Computed properties of Na6AsPS8 (P-4)

Na6AsPS8 was derived from Na3PS4 (P-421c) by replacing 50% of the P by As in an ordered pattern.

How was it computed?
PBEsol: plane-wave DFT (VASP), gave the structure
HSE06@PBE: hybrid DFT (GPAW), at the PBEsol geometry
PET-OMat-S+D3(BJ): machine-learned potential, relaxed for itself

Computing times, on virtual CPUs of a shared server
Method | k-points | One run
PBEsol (VASP) | 4×4×4 | not given
HSE06@PBE (GPAW) | 2×2×2 | 1.8 min on 4 CPUs
PET-OMat-S+D3(BJ) | n/a | under 1 s on 1 CPU
One run is the wall time to compute the 16-atom cell from scratch, at fixed geometry with those k-points, plus any analysis of its bands, orbitals and charges, which differs between methods.

The formation energy's elemental references include orthorhombic P and the S8 molecule.

Where are the atoms?
The crystal is tetragonal (P-4). Its primitive cell in extended XYZ format, in Å:
16
Lattice="6.9295 0 0 0 6.9295 0 0 0 7.042" pbc="T T T"
Na 0 3.465 3.039
Na 3.465 0 4.003
Na 3.465 0 0.467
Na 0 3.465 6.575
Na 0 0 0
Na 3.465 3.465 3.521
As 0 0 3.521
P 3.465 3.465 0
S 2.161 2.392 1.181
S 2.392 4.769 5.861
S 4.538 2.161 5.861
S 5.546 1.143 2.271
S 1.384 5.787 2.271
S 4.769 4.538 1.181
S 1.143 1.384 4.771
S 5.787 5.546 4.771

What is known of its stability?
At 0 K, PBEsol finds it unstable against strain, though PBEsol in the program GPAW finds no imaginary vibration at the zone centre.

What does the calculation predict?
Method | Band gap (eV) | Formation energy (eV/atom) | Volume per atom (Å³) | Harmonic-mean electron mass (m_e)
PBEsol | 1.61 | −0.839 | 21.13 | 0.576
HSE06@PBE | 2.73 | n/a | n/a | n/a
PET-OMat-S+D3(BJ) | n/a | −0.959 | 20.57 | n/a

In PBEsol the gap is direct; the valence edge is mainly S p; the conduction edge is mainly S p and As s. RevTPSS in the program VASP has no result, as its relaxation didn't settle in 14 steps.